Relaxed structures: AuZn5

In AuZn5, every Zn atom was replaced by Cu, Cd or Hg. Each began in the structure of AuZn5, and the atoms and the lattice relaxed within its symmetry.

AuZn5 (P21/m), relaxed in r2SCAN (VASP):
{"group": "P2_1/m", "cell": {"a": 3.923, "b": 8.008, "c": 5.742, "beta": 96.16}, "sites": [["Au", "2e", 0.248, 0.75, 0.3773], ["Zn", "2e", 0.2551, 0.75, 0.8734], ["Zn", "4f", 0.2454, 0.0844, 0.3684], ["Zn", "4f", 0.2542, 0.0817, 0.8788]]}

AuZn5 (P21/m), relaxed in PBEsol (GPAW):
{"group": "P2_1/m", "cell": {"a": 3.884, "b": 8.038, "c": 5.629, "beta": 95.09}, "sites": [["Au", "2e", 0.2472, 0.75, 0.377], ["Zn", "2e", 0.2515, 0.75, 0.8736], ["Zn", "4f", 0.2461, 0.0837, 0.3691], ["Zn", "4f", 0.2553, 0.0817, 0.8789]]}

AuCu5 (Pmmn), relaxed in r2SCAN (VASP):
{"group": "Pmmn", "origin": 2, "cell": {"a": 3.655, "b": 7.857, "c": 5.254}, "sites": [["Au", "2a", 0.25, 0.25, 0.6257], ["Cu", "2a", 0.25, 0.25, 0.1227], ["Cu", "4e", 0.25, 0.5771, 0.1171], ["Cu", "4e", 0.25, 0.584, 0.6367]]}

AuCu5 (Pmmn), relaxed in PBEsol (GPAW):
{"group": "Pmmn", "origin": 2, "cell": {"a": 3.64, "b": 7.859, "c": 5.249}, "sites": [["Au", "2b", 0.25, 0.75, 0.3739], ["Cu", "2b", 0.25, 0.75, 0.8769], ["Cu", "4e", 0.25, 0.0769, 0.8828], ["Cu", "4e", 0.25, 0.0838, 0.3639]]}

AuCd5 (P21/m), unstable to distortion according to a learned potential, relaxed in PBEsol (GPAW):
{"group": "P2_1/m", "cell": {"a": 4.094, "b": 8.775, "c": 6.652, "beta": 93.82}, "sites": [["Au", "2e", 0.2495, 0.75, 0.3761], ["Cd", "2e", 0.2482, 0.75, 0.8764], ["Cd", "4f", 0.2469, 0.0846, 0.3832], ["Cd", "4f", 0.2553, 0.0847, 0.8648]]}

AuHg5 (P21/m), unstable to distortion according to a learned potential, relaxed in PBEsol (GPAW):
{"group": "P2_1/m", "cell": {"a": 3.827, "b": 8.43, "c": 8.326, "beta": 90.52}, "sites": [["Au", "2e", 0.2614, 0.25, 0.6091], ["Hg", "2e", 0.3121, 0.25, 0.0932], ["Hg", "4f", 0.2153, 0.5808, 0.1531], ["Hg", "4f", 0.2552, 0.5848, 0.618]]}

AuCu5 (P21/m), held on the lattice of AuZn5, relaxed in r2SCAN (VASP):
{"group": "P2_1/m", "cell": {"a": 3.924, "b": 8.008, "c": 5.741, "beta": 96.21}, "sites": [["Au", "2e", 0.2256, 0.75, 0.3962], ["Cu", "2e", 0.2415, 0.75, 0.8933], ["Cu", "4f", 0.2468, 0.0796, 0.8866], ["Cu", "4f", 0.2721, 0.0861, 0.3391]]}

AuCu5 (P21/m), held on the lattice of AuZn5, relaxed in PBEsol (GPAW):
{"group": "P2_1/m", "cell": {"a": 3.886, "b": 8.03, "c": 5.636, "beta": 95.23}, "sites": [["Au", "2e", 0.2459, 0.75, 0.3781], ["Cu", "2e", 0.25, 0.75, 0.8808], ["Cu", "4f", 0.2515, 0.0791, 0.8848], ["Cu", "4f", 0.2516, 0.086, 0.3567]]}
